Trigonal EuCu2GeS4 from first principles

The starting structure is that of BaCu2GeS4 (P3121), with Ba replaced by Eu.

Method
VASP relaxed the atoms and the lattice in PBE+U, with PBE PAW potentials (S, Cu, Ge_d, Eu), a 520 eV cutoff, Gaussian smearing of 0.05 eV, U = 6 eV on Eu f and 4×4×2 k-points along the computed cell's own vectors. The spins are collinear and spin–orbit coupling is left out, so no moment has an orbital part. An atom's moment is the part within a sphere round it, so the atoms' moments needn't add up to the cell's. In a test, a search of spin orders like the one below ended with antiparallel spins for three in four known antiferromagnets, and with parallel ones for seven in eight ferromagnets.

Computing times, on virtual CPUs of a shared server
Method | k-points | Work | Runs | Total CPU time
PBE+U (VASP) | 4×4×2 | 1 cell of 24 atoms, relaxed | 3 | 9.5 h
A total includes any relaxation, mostly from another method's geometry, and further runs for band edges, spin states, other properties or references, whose cells and meshes can differ.

The PBE+U formation energy is against the pure elements, each relaxed by the same method. It includes the fitted corrections of Wang et al. (2021) that the Materials Project uses: −0.503 eV for each S. In a test on known compounds, such values lay typically 0.05 eV per atom from measured enthalpies, and over 0.18 in one case of ten. It doesn't show whether the crystal is stable against other compounds.

Structure
The crystal is trigonal (P3121). Its 24-atom cell in extended XYZ format, in Å:
24
Lattice="6.181 0 0 -3.0905 5.3529 0 0 0 15.3042" pbc="T T T"
S 2.691 3.553 5.077
S 4.822 1.246 15.28
S 1.759 0.554 10.179
S -0.399 1.8 5.125
S -1.332 4.799 0.024
S 1.731 4.107 10.227
S 4.501 2.526 8.439
S 3.028 0.192 3.338
S -1.347 2.718 11.966
S -0.063 5.161 6.865
S 1.41 2.827 1.764
S 1.743 2.635 13.541
Cu 0.838 2.282 11.394
Cu 3.928 3.071 14.113
Cu 1.557 1.866 3.91
Cu -1.533 3.487 6.293
Cu 0.696 4.937 1.191
Cu 3.786 0.415 9.011
Ge 4.416 0 5.101
Ge -2.208 3.824 10.203
Ge 0.883 1.529 0
Eu 1.39 2.408 7.652
Eu -1.7 2.945 2.551
Eu 3.401 0 12.754

Spin moments in μB, in the same order of atoms:
PBE+U: −0.01 −0.01 −0.01 −0.01 −0.01 −0.01 −0.01 −0.01 −0.01 −0.01 −0.01 −0.01 0.00 0.00 0.00 0.00 0.00 0.00 0.00 0.00 0.00 6.74 6.74 6.74

Results
Net spin moment of the 24-atom cell: PBE+U gives 21.00 μB
Formation energy: PBE+U gives −1.036 eV/atom
Volume: PBE+U gives 21.10 Å³ per atom

In PBE+U the state given has parallel spins, and a gap at the computed k-points. Its spins started with sizes of 1 μB on Cu and 7 μB on Eu. The crystal was first relaxed from a start with parallel spins, and one other pattern of signs was then tried at that geometry. The first state is the one given. The other had antiparallel spins that don't cancel, with a net moment of 7.00 μB for this cell, and lay within 1 meV per atom of Eu of it, above or below. So small a difference leaves the true order open. The relaxation kept the symmetry of the atoms and their starting spins. Any distortions of under 0.02 Å were then averaged out.